Relaxed structures: PtS2

Biaxial strain was applied to PtS2 in the (10-10) plane. Positive strain is tensile. The atoms and the rest of the lattice relaxed, so that the only stress is the imposed one.

PtS2 (P-3m1), -3% biaxial strain in the (10-10) plane, relaxed in HSE06+D3 (VASP):
{"group": "C2/m", "cell": {"a": 6.202, "b": 3.425, "c": 5.017, "beta": 91.51}, "sites": [["Pt", "2a", 0, 0, 0], ["S", "4i", 0.1663, 0.5, 0.7567]]}

PtS2 (P-3m1), -3% biaxial strain in the (10-10) plane, relaxed in rVV10 (our DFT code):
{"group": "C2/m", "cell": {"a": 6.385, "b": 3.517, "c": 4.884, "beta": 91.49}, "sites": [["Pt", "2a", 0, 0, 0], ["S", "4i", 0.166, 0.5, 0.7448]]}

PtS2 (P-3m1), -3% biaxial strain in the (10-10) plane, relaxed in r2SCAN+D3(BJ) (our DFT code):
{"group": "C2/m", "cell": {"a": 6.249, "b": 3.445, "c": 4.936, "beta": 91.57}, "sites": [["Pt", "2a", 0, 0, 0], ["S", "4i", 0.166, 0.5, 0.7507]]}

PtS2 (P-3m1), -3% biaxial strain in the (10-10) plane, relaxed in LDA (VASP):
{"group": "C2/m", "cell": {"a": 6.286, "b": 3.459, "c": 4.416, "beta": 91.43}, "sites": [["Pt", "2a", 0, 0, 0], ["S", "4i", 0.1666, 0.5, 0.7299]]}

PtS2 (P-3m1), -3% biaxial strain in the (10-10) plane, relaxed in SCAN+rVV10 (VASP):
{"group": "C2/m", "cell": {"a": 6.196, "b": 3.424, "c": 5.096, "beta": 91.61}, "sites": [["Pt", "2a", 0, 0, 0], ["S", "4i", 0.1655, 0.5, 0.7589]]}

PtS2 (P-3m1), -3% biaxial strain in the (10-10) plane, relaxed in optB88-vdW (CP2K):
{"group": "C2/m", "cell": {"a": 6.331, "b": 3.49, "c": 4.968, "beta": 91.5}, "sites": [["Pt", "2a", 0, 0, 0], ["S", "4i", 0.1661, 0.5, 0.7479]]}

PtS2 (P-3m1), -1.5% biaxial strain in the (10-10) plane, relaxed in HSE06+D3 (VASP):
{"group": "C2/m", "cell": {"a": 6.159, "b": 3.478, "c": 5.095, "beta": 90.76}, "sites": [["Pt", "2a", 0, 0, 0], ["S", "4i", 0.1665, 0.5, 0.7615]]}

PtS2 (P-3m1), -1.5% biaxial strain in the (10-10) plane, relaxed in rVV10 (our DFT code):
{"group": "C2/m", "cell": {"a": 6.33, "b": 3.571, "c": 4.959, "beta": 90.75}, "sites": [["Pt", "2a", 0, 0, 0], ["S", "4i", 0.1663, 0.5, 0.7491]]}

PtS2 (P-3m1), -1.5% biaxial strain in the (10-10) plane, relaxed in r2SCAN+D3(BJ) (our DFT code):
{"group": "C2/m", "cell": {"a": 6.198, "b": 3.498, "c": 5.012, "beta": 90.78}, "sites": [["Pt", "2a", 0, 0, 0], ["S", "4i", 0.1663, 0.5, 0.7552]]}

PtS2 (P-3m1), -1.5% biaxial strain in the (10-10) plane, relaxed in LDA (VASP):
{"group": "C2/m", "cell": {"a": 6.23, "b": 3.513, "c": 4.484, "beta": 90.73}, "sites": [["Pt", "2a", 0, 0, 0], ["S", "4i", 0.1665, 0.5, 0.7342]]}

PtS2 (P-3m1), -1.5% biaxial strain in the (10-10) plane, relaxed in SCAN+rVV10 (VASP):
{"group": "C2/m", "cell": {"a": 6.155, "b": 3.477, "c": 5.174, "beta": 90.81}, "sites": [["Pt", "2a", 0, 0, 0], ["S", "4i", 0.166, 0.5, 0.764]]}

PtS2 (P-3m1), -1.5% biaxial strain in the (10-10) plane, relaxed in optB88-vdW (CP2K):
{"group": "C2/m", "cell": {"a": 6.28, "b": 3.544, "c": 5.045, "beta": 90.75}, "sites": [["Pt", "2a", 0, 0, 0], ["S", "4i", 0.1663, 0.5, 0.7524]]}

PtS2 (P-3m1), +1.5% biaxial strain in the (10-10) plane, relaxed in HSE06+D3 (VASP):
{"group": "C2/m", "cell": {"a": 6.079, "b": 3.584, "c": 5.249, "beta": 90.74}, "sites": [["Pt", "2a", 0, 0, 0], ["S", "4i", 0.1671, 0.5, 0.2293]]}

PtS2 (P-3m1), +1.5% biaxial strain in the (10-10) plane, relaxed in rVV10 (our DFT code):
{"group": "C2/m", "cell": {"a": 6.231, "b": 3.68, "c": 5.11, "beta": 90.72}, "sites": [["Pt", "2a", 0, 0, 0], ["S", "4i", 0.1671, 0.5, 0.2424]]}

PtS2 (P-3m1), +1.5% biaxial strain in the (10-10) plane, relaxed in r2SCAN+D3(BJ) (our DFT code):
{"group": "C2/m", "cell": {"a": 6.108, "b": 3.605, "c": 5.163, "beta": 90.78}, "sites": [["Pt", "2a", 0, 0, 0], ["S", "4i", 0.1672, 0.5, 0.2359]]}

PtS2 (P-3m1), +1.5% biaxial strain in the (10-10) plane, relaxed in LDA (VASP):
{"group": "C2/m", "cell": {"a": 6.128, "b": 3.62, "c": 4.62, "beta": 90.71}, "sites": [["Pt", "2a", 0, 0, 0], ["S", "4i", 0.1668, 0.5, 0.2567]]}

PtS2 (P-3m1), +1.5% biaxial strain in the (10-10) plane, relaxed in SCAN+rVV10 (VASP):
{"group": "C2/m", "cell": {"a": 6.063, "b": 3.583, "c": 5.331, "beta": 90.82}, "sites": [["Pt", "2a", 0, 0, 0], ["S", "4i", 0.1672, 0.5, 0.2279]]}

PtS2 (P-3m1), +1.5% biaxial strain in the (10-10) plane, relaxed in optB88-vdW (CP2K):
{"group": "C2/m", "cell": {"a": 6.186, "b": 3.652, "c": 5.197, "beta": 90.73}, "sites": [["Pt", "2a", 0, 0, 0], ["S", "4i", 0.167, 0.5, 0.239]]}

PtS2 (P-3m1), +3% biaxial strain in the (10-10) plane, relaxed in HSE06+D3 (VASP):
{"group": "C2/m", "cell": {"a": 6.046, "b": 3.636, "c": 5.326, "beta": 91.56}, "sites": [["Pt", "2a", 0, 0, 0], ["S", "4i", 0.1679, 0.5, 0.2248]]}

PtS2 (P-3m1), +3% biaxial strain in the (10-10) plane, relaxed in rVV10 (our DFT code):
{"group": "C2/m", "cell": {"a": 6.187, "b": 3.734, "c": 5.185, "beta": 91.47}, "sites": [["Pt", "2a", 0, 0, 0], ["S", "4i", 0.1678, 0.5, 0.2382]]}

PtS2 (P-3m1), +3% biaxial strain in the (10-10) plane, relaxed in LDA (VASP):
{"group": "C2/m", "cell": {"a": 6.082, "b": 3.673, "c": 4.688, "beta": 91.41}, "sites": [["Pt", "2a", 0, 0, 0], ["S", "4i", 0.167, 0.5, 0.2521]]}

PtS2 (P-3m1), +3% biaxial strain in the (10-10) plane, relaxed in SCAN+rVV10 (VASP):
{"group": "C2/m", "cell": {"a": 6.033, "b": 3.636, "c": 5.41, "beta": 91.68}, "sites": [["Pt", "2a", 0, 0, 0], ["S", "4i", 0.1684, 0.5, 0.223]]}

PtS2 (P-3m1), +3% biaxial strain in the (10-10) plane, relaxed in optB88-vdW (CP2K):
{"group": "C2/m", "cell": {"a": 6.145, "b": 3.706, "c": 5.274, "beta": 91.46}, "sites": [["Pt", "2a", 0, 0, 0], ["S", "4i", 0.1677, 0.5, 0.2348]]}

PtS2 (P-3m1), +3% biaxial strain in the (10-10) plane, other dimensions held, relaxed in HSE06+D3 (VASP):
{"group": "C2/m", "cell": {"a": 6.115, "b": 3.636, "c": 5.327, "beta": 90.0}, "sites": [["Pt", "2a", 0, 0, 0], ["S", "4i", 0.1639, 0.5, 0.2227]]}

PtS2 (P-3m1), +3% biaxial strain in the (10-10) plane, other dimensions held, relaxed in rVV10 (our DFT code):
{"group": "C2/m", "cell": {"a": 6.279, "b": 3.734, "c": 5.186, "beta": 90.0}, "sites": [["Pt", "2a", 0, 0, 0], ["S", "4i", 0.1645, 0.5, 0.2357]]}

PtS2 (P-3m1), +3% biaxial strain in the (10-10) plane, other dimensions held, relaxed in LDA (VASP):
{"group": "C2/m", "cell": {"a": 6.177, "b": 3.673, "c": 4.689, "beta": 90.0}, "sites": [["Pt", "2a", 0, 0, 0], ["S", "4i", 0.1644, 0.5, 0.2489]]}

PtS2 (P-3m1), +3% biaxial strain in the (10-10) plane, other dimensions held, relaxed in SCAN+rVV10 (VASP):
{"group": "C2/m", "cell": {"a": 6.114, "b": 3.636, "c": 5.411, "beta": 90.0}, "sites": [["Pt", "2a", 0, 0, 0], ["S", "4i", 0.1642, 0.5, 0.2204]]}

PtS2 (P-3m1), +3% biaxial strain in the (10-10) plane, other dimensions held, relaxed in optB88-vdW (CP2K):
{"group": "C2/m", "cell": {"a": 6.231, "b": 3.706, "c": 5.275, "beta": 90.0}, "sites": [["Pt", "2a", 0, 0, 0], ["S", "4i", 0.1643, 0.5, 0.2324]]}
